Crystal record: GaIn5N3Sb3 (Pmm2)

This crystal was derived from GaAl5P3Sb3 (Pmm2; itself made from AlSb by substitution) by replacing Al by In, then replacing P by N.

Method
Structure relaxed by PBEsol in the program VASP. Also run on that structure: TASK (VASP). Relaxed separately: the machine-learned potential SevenNet-l3i5.

Computing times, on virtual CPUs of a shared Intel Xeon server
Method | k-points | One run
PBEsol (VASP) | 7×2×5 | 4.4 min on 1 CPU
TASK (VASP) | 7×2×5 | 23 min on 2 CPUs
HSE06 (VASP) | 4×1×3 | 4.1 min on 12 CPUs
SevenNet-l3i5 | n/a | under 1 s on 1 CPU
One run is the wall time to compute the 12-atom cell from scratch, at fixed geometry with those k-points, plus any analysis of its bands, orbitals and charges, which differs between methods.

An atom moved by 0.8 Å as the cell relaxed, so its bonds may not be those that it was built with. The cell's proportions changed by 33% as it relaxed. TASK is a meta-GGA for band gaps, whose exchange depends strongly on the kinetic energy density, with LDA correlation. The density of states is a broadened average over interpolated bands, and can be 20% or more from the value at the Fermi level itself.

Structure
{"space_group": "Pmm2 (No. 25)", "abc_angstrom": [3.449, 13.785, 5.369], "angles": [90, 90, 90], "sites": [["In", "2g", 0, 0.1179, 0.0251], ["In", "1c", 0.5, 0, 0.5215], ["In", "2h", 0.5, 0.2817, 0.3511], ["N", "1a", 0, 0, 0.7637], ["N", "2h", 0.5, 0.1231, 0.2673], ["Ga", "1b", 0, 0.5, 0.9443], ["Sb", "2g", 0, 0.307, 0.8125], ["Sb", "1d", 0.5, 0.5, 0.3587]]}

Properties
Method | Formation energy (eV/atom) | Volume per atom (Å³) | Bulk modulus (GPa) | Density of states within 0.4 eV of E_F (states/eV per atom)
PBEsol | 0.112 | 21.27 | n/a | 0.25
SevenNet-l3i5 | 0.169 | 22.51 | 56 | n/a
TASK | n/a | n/a | n/a | 0.19

It has no band gap in PBEsol. r2SCAN in the program VASP has no result, as it relaxes the crystal to another structure.

Stability
At 0 K, SevenNet-l3i5 finds it unstable, with imaginary vibration in a supercell of 48 atoms (down to 32i cm⁻¹). In PBEsol it is unstable against its elements.